Relaxed structures: La2GaTe

In La2GaTe, every Ga atom was replaced by Al or In. Each began in the structure of La2GaTe, and the atoms and the lattice relaxed within its symmetry.

La2GaTe (P4/mmm), relaxed in LDA (Quantum ESPRESSO):
{"group": "P4/mmm", "cell": {"a": 4.42, "c": 6.249}, "sites": [["Ga", "1b", 0, 0, 0.5], ["La", "1a", 0, 0, 0], ["La", "1d", 0.5, 0.5, 0.5], ["Te", "1c", 0.5, 0.5, 0]]}

La2GaTe (P4/mmm), relaxed in r2SCAN+rVV10 (our DFT code):
{"group": "P4/mmm", "cell": {"a": 4.513, "c": 6.374}, "sites": [["Ga", "1b", 0, 0, 0.5], ["La", "1a", 0, 0, 0], ["La", "1d", 0.5, 0.5, 0.5], ["Te", "1c", 0.5, 0.5, 0]]}

La2GaTe (P4/mmm), relaxed in TM (VASP):
{"group": "P4/mmm", "cell": {"a": 4.478, "c": 6.324}, "sites": [["Ga", "1b", 0, 0, 0.5], ["La", "1a", 0, 0, 0], ["La", "1d", 0.5, 0.5, 0.5], ["Te", "1c", 0.5, 0.5, 0]]}

La2GaTe (P4/mmm), relaxed in HISS (our DFT code):
{"group": "P4/mmm", "cell": {"a": 4.525, "c": 6.399}, "sites": [["Ga", "1b", 0, 0, 0.5], ["La", "1a", 0, 0, 0], ["La", "1d", 0.5, 0.5, 0.5], ["Te", "1c", 0.5, 0.5, 0]]}

La2AlTe (P4/mmm), unstable to distortion according to a learned potential, relaxed in PBEsol (our DFT code):
{"group": "P4/mmm", "cell": {"a": 4.49, "c": 6.347}, "sites": [["Al", "1b", 0, 0, 0.5], ["La", "1a", 0, 0, 0], ["La", "1d", 0.5, 0.5, 0.5], ["Te", "1c", 0.5, 0.5, 0]]}

La2AlTe (P4/mmm), unstable to distortion according to a learned potential, relaxed in LDA (Quantum ESPRESSO):
{"group": "P4/mmm", "cell": {"a": 4.455, "c": 6.298}, "sites": [["Al", "1b", 0, 0, 0.5], ["La", "1a", 0, 0, 0], ["La", "1d", 0.5, 0.5, 0.5], ["Te", "1c", 0.5, 0.5, 0]]}

La2AlTe (P4/mmm), unstable to distortion according to a learned potential, relaxed in r2SCAN+rVV10 (our DFT code):
{"group": "P4/mmm", "cell": {"a": 4.554, "c": 6.428}, "sites": [["Al", "1b", 0, 0, 0.5], ["La", "1a", 0, 0, 0], ["La", "1d", 0.5, 0.5, 0.5], ["Te", "1c", 0.5, 0.5, 0]]}

La2AlTe (P4/mmm), unstable to distortion according to a learned potential, relaxed in TM (VASP):
{"group": "P4/mmm", "cell": {"a": 4.512, "c": 6.38}, "sites": [["Al", "1b", 0, 0, 0.5], ["La", "1a", 0, 0, 0], ["La", "1d", 0.5, 0.5, 0.5], ["Te", "1c", 0.5, 0.5, 0]]}

La2AlTe (P4/mmm), unstable to distortion according to a learned potential, relaxed in HSE06 (our DFT code):
{"group": "P4/mmm", "cell": {"a": 4.546, "c": 6.436}, "sites": [["Al", "1b", 0, 0, 0.5], ["La", "1a", 0, 0, 0], ["La", "1d", 0.5, 0.5, 0.5], ["Te", "1c", 0.5, 0.5, 0]]}

La2AlTe (P4/mmm), unstable to distortion according to a learned potential, relaxed in HISS (our DFT code):
{"group": "P4/mmm", "cell": {"a": 4.554, "c": 6.452}, "sites": [["Al", "1b", 0, 0, 0.5], ["La", "1a", 0, 0, 0], ["La", "1d", 0.5, 0.5, 0.5], ["Te", "1c", 0.5, 0.5, 0]]}

La2InTe (P4/mmm), relaxed in PBEsol (our DFT code):
{"group": "P4/mmm", "cell": {"a": 4.544, "c": 6.432}, "sites": [["In", "1b", 0, 0, 0.5], ["La", "1a", 0, 0, 0], ["La", "1d", 0.5, 0.5, 0.5], ["Te", "1c", 0.5, 0.5, 0]]}

La2InTe (P4/mmm), relaxed in LDA (Quantum ESPRESSO):
{"group": "P4/mmm", "cell": {"a": 4.503, "c": 6.376}, "sites": [["In", "1b", 0, 0, 0.5], ["La", "1a", 0, 0, 0], ["La", "1d", 0.5, 0.5, 0.5], ["Te", "1c", 0.5, 0.5, 0]]}

La2InTe (P4/mmm), relaxed in r2SCAN+rVV10 (our DFT code):
{"group": "P4/mmm", "cell": {"a": 4.602, "c": 6.512}, "sites": [["In", "1b", 0, 0, 0.5], ["La", "1a", 0, 0, 0], ["La", "1d", 0.5, 0.5, 0.5], ["Te", "1c", 0.5, 0.5, 0]]}

La2InTe (P4/mmm), relaxed in TM (VASP):
{"group": "P4/mmm", "cell": {"a": 4.568, "c": 6.468}, "sites": [["In", "1b", 0, 0, 0.5], ["La", "1a", 0, 0, 0], ["La", "1d", 0.5, 0.5, 0.5], ["Te", "1c", 0.5, 0.5, 0]]}

La2InTe (P4/mmm), relaxed in HSE06 (our DFT code):
{"group": "P4/mmm", "cell": {"a": 4.606, "c": 6.528}, "sites": [["In", "1b", 0, 0, 0.5], ["La", "1a", 0, 0, 0], ["La", "1d", 0.5, 0.5, 0.5], ["Te", "1c", 0.5, 0.5, 0]]}

La2InTe (P4/mmm), relaxed in HISS (our DFT code):
{"group": "P4/mmm", "cell": {"a": 4.613, "c": 6.541}, "sites": [["In", "1b", 0, 0, 0.5], ["La", "1a", 0, 0, 0], ["La", "1d", 0.5, 0.5, 0.5], ["Te", "1c", 0.5, 0.5, 0]]}

La2AlTe (P4/mmm), held on the lattice of La2GaTe, relaxed in r2SCAN (our DFT code):
{"group": "P4/mmm", "cell": {"a": 4.535, "c": 6.403}, "sites": [["Al", "1b", 0, 0, 0.5], ["La", "1a", 0, 0, 0], ["La", "1d", 0.5, 0.5, 0.5], ["Te", "1c", 0.5, 0.5, 0]]}

La2AlTe (P4/mmm), held on the lattice of La2GaTe, relaxed in PBEsol (our DFT code):
{"group": "P4/mmm", "cell": {"a": 4.457, "c": 6.299}, "sites": [["Al", "1b", 0, 0, 0.5], ["La", "1a", 0, 0, 0], ["La", "1d", 0.5, 0.5, 0.5], ["Te", "1c", 0.5, 0.5, 0]]}

La2AlTe (P4/mmm), held on the lattice of La2GaTe, relaxed in LDA (Quantum ESPRESSO):
{"group": "P4/mmm", "cell": {"a": 4.42, "c": 6.249}, "sites": [["Al", "1b", 0, 0, 0.5], ["La", "1a", 0, 0, 0], ["La", "1d", 0.5, 0.5, 0.5], ["Te", "1c", 0.5, 0.5, 0]]}

La2AlTe (P4/mmm), held on the lattice of La2GaTe, relaxed in r2SCAN+rVV10 (our DFT code):
{"group": "P4/mmm", "cell": {"a": 4.513, "c": 6.374}, "sites": [["Al", "1b", 0, 0, 0.5], ["La", "1a", 0, 0, 0], ["La", "1d", 0.5, 0.5, 0.5], ["Te", "1c", 0.5, 0.5, 0]]}

La2AlTe (P4/mmm), held on the lattice of La2GaTe, relaxed in TM (VASP):
{"group": "P4/mmm", "cell": {"a": 4.478, "c": 6.326}, "sites": [["Al", "1b", 0, 0, 0.5], ["La", "1a", 0, 0, 0], ["La", "1d", 0.5, 0.5, 0.5], ["Te", "1c", 0.5, 0.5, 0]]}

La2AlTe (P4/mmm), held on the lattice of La2GaTe, relaxed in HSE06 (our DFT code):
{"group": "P4/mmm", "cell": {"a": 4.518, "c": 6.387}, "sites": [["Al", "1b", 0, 0, 0.5], ["La", "1a", 0, 0, 0], ["La", "1d", 0.5, 0.5, 0.5], ["Te", "1c", 0.5, 0.5, 0]]}

La2AlTe (P4/mmm), held on the lattice of La2GaTe, relaxed in HISS (our DFT code):
{"group": "P4/mmm", "cell": {"a": 4.525, "c": 6.399}, "sites": [["Al", "1b", 0, 0, 0.5], ["La", "1a", 0, 0, 0], ["La", "1d", 0.5, 0.5, 0.5], ["Te", "1c", 0.5, 0.5, 0]]}
